Relaxed structures: HfZr2Ti4N7

The amount of O in HfZr2Ti4N7 was varied, by putting it in place of one N atom (site 4 of 7) in cells of 42 and 14 atoms. In each cell the atoms and the lattice relaxed.

O substituting for N (site 4 of 7) in HfZr2Ti4N7 (R3m), 4.76% O, relaxed in r2SCAN:
42
Lattice="-4.6628 -2.6921 -0.0001 4.6625 -2.6915 0.0001 1.5546 0.8976 17.6946" pbc="T T T"
N 0 -3.589 1.244
N -1.555 -0.898 1.251
N 1.554 -0.897 1.251
Ti 1.536 -4.476 2.487
Ti -0.001 -1.815 2.487
Ti 3.128 -1.783 2.496
N -1.539 -2.701 3.656
N 1.539 -2.7 3.657
N 4.662 -2.673 3.656
Zr -1.554 -0.899 4.987
Zr 1.553 -0.896 4.987
Zr 0 -3.589 5.101
N 1.547 -4.482 6.427
N 0 -1.803 6.427
N 3.115 -1.79 6.424
Ti -1.686 -2.616 7.566
Ti 1.685 -2.616 7.565
Ti 0 -0.151 7.566
O 0 -3.589 8.844
N 3.108 -3.588 8.795
N 1.555 -0.898 8.795
Zr -3.055 -1.825 10.198
Zr 3.056 -1.825 10.199
Zr 0 -1.733 10.198
N -1.545 -2.696 11.539
N 1.546 -2.697 11.541
N 4.663 -2.681 11.539
Ti -0.001 -3.589 12.698
Ti -1.55 -0.899 12.77
Ti 1.555 -0.892 12.77
N 1.55 -4.484 13.928
N 0 -1.799 13.928
N 3.113 -1.791 13.926
Ti -1.544 -2.699 15.096
Ti 1.541 -2.699 15.084
Ti 4.662 -2.678 15.096
N 0 -3.589 16.342
N -1.554 -0.897 16.338
N 1.555 -0.897 16.338
Hf 1.553 -4.482 17.643
Hf 0.003 -1.798 17.643
Hf 3.108 -1.794 17.644

O substituting for N (site 4 of 7) in HfZr2Ti4N7 (R3m), 4.76% O, relaxed in PBEsol:
42
Lattice="-4.6277 -2.6718 0.0002 4.6273 -2.6712 -0.0001 1.542 0.8903 17.5816" pbc="T T T"
N 0 -3.562 1.252
N -1.543 -0.891 1.258
N 1.542 -0.891 1.258
Ti 1.533 -4.449 2.471
Ti -0.002 -1.79 2.471
Ti 3.094 -1.775 2.477
N -1.53 -2.679 3.633
N 1.53 -2.679 3.634
N 4.627 -2.656 3.633
Zr -1.542 -0.892 4.969
Zr 1.541 -0.889 4.969
Zr -0.001 -3.562 5.055
N 1.532 -4.446 6.39
N 0 -1.793 6.39
N 3.094 -1.775 6.387
Ti -1.662 -2.603 7.522
Ti 1.663 -2.602 7.52
Ti 0 -0.138 7.522
N 3.084 -3.561 8.739
N 1.543 -0.891 8.739
O 0 -3.562 8.765
Zr -3.042 -1.806 10.131
Zr 3.041 -1.806 10.133
Zr 0 -1.731 10.131
N -1.537 -2.675 11.471
N 1.536 -2.675 11.474
N 4.628 -2.665 11.471
Ti 0 -3.562 12.629
Ti -1.541 -0.892 12.673
Ti 1.542 -0.888 12.673
N 1.537 -4.45 13.836
N -0.001 -1.786 13.836
N 3.089 -1.778 13.835
Ti -1.54 -2.675 15.001
Ti 1.536 -2.675 14.993
Ti 4.626 -2.667 15.001
N -0.001 -3.562 16.221
N 3.084 -3.561 16.218
N 1.542 -0.892 16.218
Hf 1.541 -4.451 17.53
Hf 0 -1.783 17.53
Hf 3.084 -1.781 17.531

O substituting for N (site 4 of 7) in HfZr2Ti4N7 (R3m), 4.76% O, relaxed in HSE06:
42
Lattice="-4.64 -2.6789 -0.0002 4.6395 -2.6779 0.0001 1.5473 0.8933 17.6186" pbc="T T T"
N 0.002 -3.57 1.246
N -1.547 -0.895 1.26
N 1.544 -0.892 1.26
Ti 1.503 -4.433 2.478
Ti 0.005 -1.838 2.478
Ti 3.138 -1.759 2.493
N -1.524 -2.691 3.641
N 1.526 -2.69 3.642
N 4.64 -2.652 3.641
Zr -1.547 -0.895 4.953
Zr 1.545 -0.892 4.953
Zr 0.002 -3.57 5.113
N 1.546 -4.464 6.407
N 0 -1.786 6.407
N 3.094 -1.784 6.404
Ti -1.689 -2.596 7.536
Ti 1.688 -2.597 7.533
Ti 0 -0.165 7.536
O 0 -3.571 8.816
N 3.091 -3.57 8.754
N 1.546 -0.895 8.754
Zr -3.033 -1.822 10.153
Zr 3.033 -1.82 10.154
Zr -0.001 -1.715 10.153
N -1.538 -2.683 11.49
N 1.537 -2.684 11.492
N 4.64 -2.668 11.49
Ti -0.004 -3.574 12.603
Ti -1.541 -0.895 12.734
Ti 1.548 -0.887 12.735
N 1.539 -4.461 13.862
N -0.001 -1.793 13.862
N 3.1 -1.781 13.861
Ti -1.515 -2.701 15.026
Ti 1.513 -2.697 15.004
Ti 4.637 -2.639 15.026
N -0.001 -3.572 16.262
N -1.543 -0.893 16.253
N 1.548 -0.889 16.253
Hf 1.541 -4.451 17.567
Hf 0.009 -1.796 17.567
Hf 3.092 -1.786 17.567

O substituting for N (site 4 of 7) in HfZr2Ti4N7 (R3m), 14.3% O, relaxed in r2SCAN:
14
Lattice="1.547 2.6796 0 -1.547 2.6796 0 0 -1.7864 17.8388" pbc="T T T"
N 0 1.786 1.264
Ti 0 3.573 2.493
N 0 0 3.675
Zr 0 1.786 5.074
N 0 3.573 6.474
Ti 0 0 7.526
O 0 1.786 8.848
Zr 0 3.573 10.345
N 0 0 11.687
Ti 0 1.786 12.836
N 0 3.573 14.06
Ti 0 0 15.246
N 0 1.786 16.473
Hf 0 3.573 17.79

O substituting for N (site 4 of 7) in HfZr2Ti4N7 (R3m), 14.3% O, relaxed in PBEsol:
14
Lattice="1.537 2.6621 0 -1.537 2.6621 0 0 -1.7747 17.6955" pbc="T T T"
N 0 1.775 1.267
Ti 0 3.549 2.475
N 0 0 3.651
Zr 0 1.775 5.036
N 0 3.549 6.425
Ti 0 0 7.482
O 0 1.775 8.78
Zr 0 3.549 10.252
N 0 0 11.583
Ti 0 1.775 12.734
N 0 3.549 13.939
Ti 0 0 15.119
N 0 1.775 16.326
Hf 0 3.549 17.647

O substituting for N (site 4 of 7) in HfZr2Ti4N7 (R3m), 14.3% O, relaxed in HSE06:
14
Lattice="1.5384 2.6646 0 -1.5384 2.6646 0 0 -1.7764 17.7607" pbc="T T T"
N 0 1.776 1.278
Ti 0 3.553 2.485
N 0 0 3.658
Zr 0 1.776 5.061
N 0 3.553 6.451
Ti 0 0 7.483
O 0 1.776 8.808
Zr 0 3.553 10.306
N 0 0 11.645
Ti 0 1.776 12.768
N 0 3.553 13.993
Ti 0 0 15.178
N 0 1.776 16.382
Hf 0 3.553 17.71
